Relaxed structures: La2Cu3Ga

The amount of Pd in La2Cu3Ga was varied, by putting it in place of one Cu atom (site 2 of 2) in cells of 36, 24 and 12 atoms. In each cell the atoms and the lattice relaxed.

La2Cu3Ga (Fmmm), relaxed in r2SCAN+D3(BJ)-ATM:
{"group": "Fmmm", "cell": {"a": 7.859, "b": 8.615, "c": 15.073}, "sites": [["Cu", "8i", 0, 0, 0.1677], ["Cu", "16m", 0, 0.248, 0.4174], ["Ga", "8i", 0, 0, 0.3351], ["La", "8f", 0.25, 0.25, 0.25], ["La", "8g", 0.2386, 0, 0]]}

La2Cu3Ga (Fmmm), relaxed in HSE06:
{"group": "Fmmm", "cell": {"a": 7.832, "b": 8.69, "c": 15.593}, "sites": [["Cu", "8i", 0, 0, 0.1692], ["Cu", "16m", 0, 0.2466, 0.418], ["Ga", "8i", 0, 0, 0.3356], ["La", "8f", 0.25, 0.25, 0.25], ["La", "8g", 0.2386, 0, 0]]}

Pd substituting for Cu (site 2 of 2) in La2Cu3Ga (Fmmm), 5.56% Pd, relaxed in r2SCAN:
36
Lattice="0 8.6558 0.0047 0 -4.3238 7.5621 11.9134 -4.3279 -0.0024" pbc="T T T"
La 9.824 -0.015 0
La 10.032 4.313 0.003
Cu 7.918 -2.178 1.247
Cu 11.908 -2.144 1.246
Cu 7.947 2.184 1.248
Cu 3.971 -2.15 1.255
Cu 3.971 2.154 1.339
Cu 0.024 6.478 1.251
Cu 0.012 -0.002 2.528
Ga 3.971 -0.026 2.498
Cu 7.93 -0.002 2.528
Ga 0.006 4.333 2.492
Cu 3.971 4.343 2.528
Ga 7.937 4.333 2.492
La 1.996 -2.165 3.825
La 5.946 -2.165 3.825
La 9.919 -2.165 3.766
La 1.964 2.145 3.77
La 5.978 2.145 3.77
La 9.937 2.163 3.768
Cu 7.952 -4.327 5.026
Cu 11.904 0.001 5.028
Cu 3.971 0.068 5.001
Ga 3.971 4.259 5.034
Ga 11.885 -4.323 5.07
Ga 7.971 0.005 5.072
Cu 11.884 -6.472 6.31
Pd 3.971 -2.186 6.319
Cu 7.972 -2.144 6.313
Cu 0.004 2.152 6.315
Cu 3.971 2.176 6.333
Cu 7.938 2.152 6.315
La 1.918 -4.284 7.543
La 6.024 -4.284 7.543
La 2.071 0.017 7.562
La 5.871 0.017 7.562

Pd substituting for Cu (site 2 of 2) in La2Cu3Ga (Fmmm), 5.56% Pd, relaxed in PBEsol:
36
Lattice="0 8.6781 0.0023 0 -4.3371 7.5582 11.2971 -4.3391 -0.0011" pbc="T T T"
La 9.332 -0.008 0.009
La 9.497 4.331 0.01
Cu 7.508 -2.188 1.248
Cu 11.295 -2.147 1.248
Cu 7.533 2.192 1.249
Cu 3.766 -2.154 1.254
Cu 3.766 2.158 1.338
Cu 0.023 6.49 1.251
Cu 0.011 -0.001 2.527
Ga 3.766 -0.021 2.501
Cu 7.52 -0.001 2.527
Ga 0.015 4.342 2.504
Ga 7.517 4.342 2.504
Cu 3.766 4.356 2.525
La 1.882 -2.167 3.815
La 5.649 -2.167 3.815
La 9.407 -2.168 3.755
La 1.857 2.149 3.777
La 5.674 2.149 3.777
La 9.421 2.171 3.756
Cu 7.557 -4.338 5.025
Cu 11.271 0.001 5.026
Cu 3.766 0.062 5.001
Ga 3.766 4.281 5.023
Ga 11.252 -4.336 5.056
Ga 7.577 0.003 5.057
Cu 11.263 -6.487 6.306
Pd 3.766 -2.203 6.312
Cu 11.288 -2.186 6.306
Cu 7.565 -2.147 6.307
Cu 3.766 2.184 6.324
Cu 7.54 2.153 6.307
La 1.813 -4.305 7.54
La 5.718 -4.305 7.54
La 1.945 0.002 7.552
La 5.587 0.002 7.552

Pd substituting for Cu (site 2 of 2) in La2Cu3Ga (Fmmm), 5.56% Pd, relaxed in r2SCAN+D3(BJ)-ATM:
36
Lattice="0 8.6396 0.0038 0 -4.3165 7.5517 11.7549 -4.3198 -0.0019" pbc="T T T"
La 9.697 -0.011 0.002
La 9.894 4.308 0.004
Cu 7.814 -2.175 1.245
Cu 11.75 -2.139 1.244
Cu 7.841 2.181 1.246
Cu 0.023 6.464 1.249
Cu 3.918 -2.146 1.253
Cu 3.918 2.148 1.339
Cu 0.011 -0.002 2.526
Ga 3.918 -0.026 2.495
Cu 7.825 -0.002 2.526
Ga 0.007 4.325 2.491
Cu 3.918 4.335 2.525
Ga 7.83 4.325 2.491
La 1.966 -2.162 3.817
La 5.871 -2.162 3.817
La 9.788 -2.159 3.759
La 1.935 2.139 3.766
La 5.901 2.139 3.766
La 9.804 2.161 3.761
Cu 7.849 -4.319 5.018
Cu 11.742 0.001 5.02
Cu 3.918 0.068 4.993
Ga 3.918 4.251 5.025
Ga 11.723 -4.315 5.061
Ga 7.868 0.004 5.063
Cu 11.724 -6.458 6.302
Pd 3.918 -2.184 6.312
Cu 7.867 -2.139 6.304
Cu 0.002 2.146 6.306
Cu 7.835 2.146 6.306
Cu 3.918 2.172 6.324
La 1.891 -4.28 7.533
La 5.945 -4.28 7.533
La 2.037 0.014 7.551
La 5.799 0.014 7.551

Pd substituting for Cu (site 2 of 2) in La2Cu3Ga (Fmmm), 5.56% Pd, relaxed in HSE06:
36
Lattice="0 8.746 -0.001 0 -4.374 7.7778 11.6892 -4.373 0.0005" pbc="T T T"
La 9.644 -0.007 0.001
La 9.838 4.366 0
Cu 3.896 -2.169 1.295
Cu 7.751 -2.213 1.274
Cu 0.002 2.222 1.273
Cu 7.791 2.222 1.273
Cu 0.042 6.533 1.273
Cu 3.896 2.154 1.371
Cu 0.028 0.001 2.613
Ga 3.896 -0.04 2.579
Cu 7.765 0.001 2.613
Ga 0.029 4.38 2.555
Cu 3.896 4.38 2.621
Ga 7.764 4.38 2.555
La 9.727 -2.185 3.846
La 9.755 2.188 3.845
La 1.925 2.161 3.885
La 5.867 2.161 3.885
La 1.961 -2.193 3.962
La 5.831 -2.193 3.962
Cu 7.825 -4.372 5.145
Cu 3.896 0.042 5.14
Cu 11.657 0.001 5.144
Ga 11.631 -4.364 5.211
Ga 7.851 0.009 5.21
Ga 3.896 4.298 5.183
Cu 11.643 -6.525 6.493
Pd 3.896 -2.24 6.521
Cu 7.839 -2.152 6.492
Cu 0 2.164 6.492
Cu 3.896 2.2 6.519
Cu 7.793 2.164 6.492
La 1.89 -4.318 7.754
La 5.903 -4.318 7.754
La 2.03 -0.005 7.768
La 5.763 -0.005 7.768

Pd substituting for Cu (site 2 of 2) in La2Cu3Ga (Fmmm), 8.33% Pd, relaxed in r2SCAN:
24
Lattice="7.9337 0 0 0 8.6667 -0.0001 0 -4.3334 7.5717" pbc="T T T"
Cu 0 2.193 1.247
Cu 3.967 2.148 1.331
Cu 0 6.492 1.253
Cu 3.967 6.507 1.253
Cu 0 -0.003 2.527
Ga 3.967 -0.036 2.491
Ga 0 4.348 2.501
Cu 3.967 4.343 2.524
La 1.992 -2.169 3.828
La 5.942 -2.169 3.828
La 1.968 2.142 3.759
La 5.966 2.142 3.759
Cu 3.967 0.059 5.002
Cu 0 4.335 5.037
Ga 3.967 4.259 5.037
Ga 0 0.007 5.078
Pd 3.967 -2.196 6.323
Cu 0 -2.143 6.323
Cu 0 2.16 6.323
Cu 3.967 2.172 6.335
La 1.908 -4.305 7.553
La 6.026 -4.305 7.553
La 2.069 0.009 7.569
La 5.865 0.009 7.569

Pd substituting for Cu (site 2 of 2) in La2Cu3Ga (Fmmm), 8.33% Pd, relaxed in PBEsol:
24
Lattice="7.5759 0 0 0 8.6677 -0.001 0 -4.3347 7.5515" pbc="T T T"
Cu 0 2.19 1.248
Cu 3.788 6.513 1.249
Cu 3.788 2.151 1.329
Cu 0 6.486 1.252
Cu 0 -0.002 2.521
Ga 3.788 -0.024 2.495
Ga 0 4.341 2.505
Cu 3.788 4.349 2.516
La 1.897 -2.166 3.801
La 5.679 -2.166 3.801
La 1.877 2.147 3.761
La 5.698 2.147 3.761
Cu 3.788 0.056 4.993
Cu 0 4.335 5.023
Ga 3.788 4.274 5.017
Ga 0 0.003 5.051
Pd 3.788 -2.203 6.303
Cu 0 -2.146 6.302
Cu 0 2.156 6.301
Cu 3.788 2.176 6.314
La 1.826 -4.312 7.537
La 5.75 -4.312 7.537
La 1.959 0 7.548
La 5.617 0 7.548

Pd substituting for Cu (site 2 of 2) in La2Cu3Ga (Fmmm), 8.33% Pd, relaxed in r2SCAN+D3(BJ)-ATM:
24
Lattice="7.8359 0 0 0 8.6473 0 0 -4.3237 7.5576" pbc="T T T"
Cu 0 2.188 1.246
Cu 3.918 2.144 1.331
Cu 0 6.475 1.251
Cu 3.918 6.494 1.25
Cu 0 -0.004 2.524
Ga 3.918 -0.033 2.488
Ga 0 4.336 2.498
Cu 3.918 4.335 2.521
La 1.965 -2.164 3.816
La 5.871 -2.164 3.816
La 1.942 2.137 3.755
La 5.894 2.137 3.755
Cu 3.918 0.06 4.992
Cu 0 4.325 5.025
Ga 3.918 4.252 5.027
Ga 0 0.006 5.066
Pd 3.918 -2.192 6.312
Cu 0 -2.138 6.311
Cu 0 2.154 6.31
Cu 3.918 2.169 6.323
La 1.884 -4.297 7.54
La 5.952 -4.297 7.54
La 2.038 0.009 7.555
La 5.797 0.009 7.555

Pd substituting for Cu (site 2 of 2) in La2Cu3Ga (Fmmm), 8.33% Pd, relaxed in HSE06:
24
Lattice="7.8154 0 0 0 8.7488 -0.015 0 -4.3874 7.775" pbc="T T T"
Cu 3.908 2.146 1.35
Cu 0 2.227 1.274
Cu 0 6.542 1.27
Cu 3.908 6.571 1.269
Ga 3.908 -0.053 2.558
Cu 0 -0.002 2.608
Ga 0 4.393 2.558
Cu 3.908 4.379 2.596
La 1.943 2.154 3.846
La 5.872 2.154 3.846
La 1.969 -2.195 3.947
La 5.846 -2.195 3.947
Cu 3.908 0.031 5.121
Cu 0 4.369 5.14
Ga 0 0.012 5.207
Ga 3.908 4.291 5.164
Pd 3.908 -2.251 6.505
Cu 0 -2.154 6.495
Cu 0 2.17 6.486
Cu 3.908 2.187 6.494
La 1.894 -4.343 7.752
La 5.922 -4.343 7.752
La 2.039 -0.014 7.756
La 5.776 -0.014 7.756

Pd substituting for Cu (site 2 of 2) in La2Cu3Ga (Fmmm), 16.7% Pd, relaxed in r2SCAN:
12
Lattice="3.9796 -4.3463 -0.0073 -3.9796 -4.3463 -0.0073 -3.9796 -0.0126 -7.5548" pbc="T T T"
Cu -3.98 -6.509 -6.313
Cu -3.98 -2.189 -6.227
Ga -3.98 -4.37 -5.07
Cu 0 -4.348 -5.054
La -2.015 -6.549 -3.773
La -1.965 -2.203 -3.766
Cu -3.98 -4.292 -2.566
Ga 0 -4.418 -2.538
Pd 0 -2.203 -1.253
Cu 0 -6.514 -1.248
La -2.058 -4.311 -0.027
La 2.058 -4.311 -0.027

Pd substituting for Cu (site 2 of 2) in La2Cu3Ga (Fmmm), 16.7% Pd, relaxed in PBEsol:
12
Lattice="3.8265 -4.3319 -0.0051 -3.8265 -4.3319 -0.0051 -3.8265 -0.0088 -7.531" pbc="T T T"
Cu -3.827 -6.486 -6.29
Cu -3.826 -2.179 -6.206
Ga -3.826 -4.348 -5.045
Cu 0 -4.327 -5.032
La -1.934 -6.52 -3.761
La -1.893 -2.188 -3.756
Cu -3.826 -4.279 -2.555
Ga 0 -4.391 -2.531
Cu 0 -6.491 -1.245
Pd 0 -2.198 -1.249
La -1.972 -4.31 -0.023
La 1.972 -4.31 -0.023

Pd substituting for Cu (site 2 of 2) in La2Cu3Ga (Fmmm), 16.7% Pd, relaxed in r2SCAN+D3(BJ)-ATM:
12
Lattice="3.936 -4.3358 -0.008 -3.936 -4.3358 -0.008 -3.936 -0.0138 -7.5387" pbc="T T T"
Cu -3.936 -6.494 -6.301
Cu -3.936 -2.185 -6.212
Ga -3.936 -4.36 -5.059
Cu 0 -4.338 -5.043
La -1.992 -6.534 -3.768
La -1.944 -2.198 -3.76
Cu -3.936 -4.281 -2.562
Ga 0 -4.407 -2.534
Pd 0 -2.198 -1.25
Cu 0 -6.498 -1.247
La -2.034 -4.303 -0.026
La 2.034 -4.303 -0.026

Pd substituting for Cu (site 2 of 2) in La2Cu3Ga (Fmmm), 16.7% Pd, relaxed in HSE06:
12
Lattice="3.9289 -4.3897 0.0037 -3.9289 -4.3897 0.0037 -3.9289 0.0065 -7.7198" pbc="T T T"
Cu -3.929 -6.548 -6.435
Cu -3.929 -2.21 -6.366
Ga -3.929 -4.401 -5.169
Cu 0 -4.377 -5.141
La -1.993 -6.604 -3.825
La -1.936 -2.214 -3.829
Ga 0 -4.444 -2.58
Cu -3.929 -4.346 -2.622
Cu 0 -6.564 -1.262
Pd 0 -2.235 -1.267
La -2.027 -4.35 -0.029
La 2.027 -4.35 -0.029
